Crystal record: YTaSe5S (Pm)

YTaSe5S was derived from YTaS6 (Pm; itself made from TiS3 by substitution) by replacing 83.3% of the S by Se in an ordered pattern.

VASP relaxed the cell in r2SCAN+D3(BJ), with PBE PAW potentials (S, Se, Y_sv, Ta_pv), a 450 eV cutoff, Gaussian smearing of 0.1 eV. A copy was also relaxed with PBE+D3(BJ) (VASP).

Computing times, on virtual CPUs of a shared server
Method | k-points | One run
r2SCAN+D3(BJ) (VASP) | 8×11×4 | not given
r2SCAN+D3(BJ) (GPAW) | 8×11×4 | 5 min on 8 CPUs
PBE+D3(BJ) (VASP) | 8×11×4 | not given
One run is the wall time to compute the 8-atom cell from scratch, at fixed geometry with those k-points, plus any analysis of its bands, orbitals and charges, which differs between methods.

The density of states is a broadened average over interpolated bands, and can be 20% or more from the value at the Fermi level itself. The formation energy's elemental references include the S8 molecule.

data_YTaSe5S
_symmetry_space_group_name_H-M 'Pm'
_symmetry_Int_Tables_number 6
_cell_length_a 5.363
_cell_length_b 3.659
_cell_length_c 9.548
_cell_angle_alpha 90
_cell_angle_beta 96.98
_cell_angle_gamma 90
loop_
_atom_site_label
_atom_site_fract_x
_atom_site_fract_y
_atom_site_fract_z
Se1 0.8707 0.5 0.1606
Se2 0.1319 0 0.8654
Se3 0.2254 0 0.4252
Se4 0.7528 0.5 0.5336
Se5 0.5645 0 0.8385
S1 0.4693 0.5 0.1859
Y1 0.2797 0.5 0.6568
Ta1 0.7056 0 0.334

Property | Method and value
Formation energy (eV/atom) | r2SCAN+D3(BJ) gives −1.028, PBE+D3(BJ) gives −0.904
Volume per atom (Å³) | r2SCAN+D3(BJ) gives 23.25, PBE+D3(BJ) gives 22.22
Density of states within 0.4 eV of E_F (states/eV per atom) | r2SCAN+D3(BJ) gives 0.20, PBE+D3(BJ) gives 0.27

It has no band gap in r2SCAN+D3(BJ), and the states at the Fermi level are mainly Se p and Ta d.

Its r2SCAN+D3(BJ) energy of mixing from YTaS6 and YTaSe6 in the Pm structure is +14 meV/atom.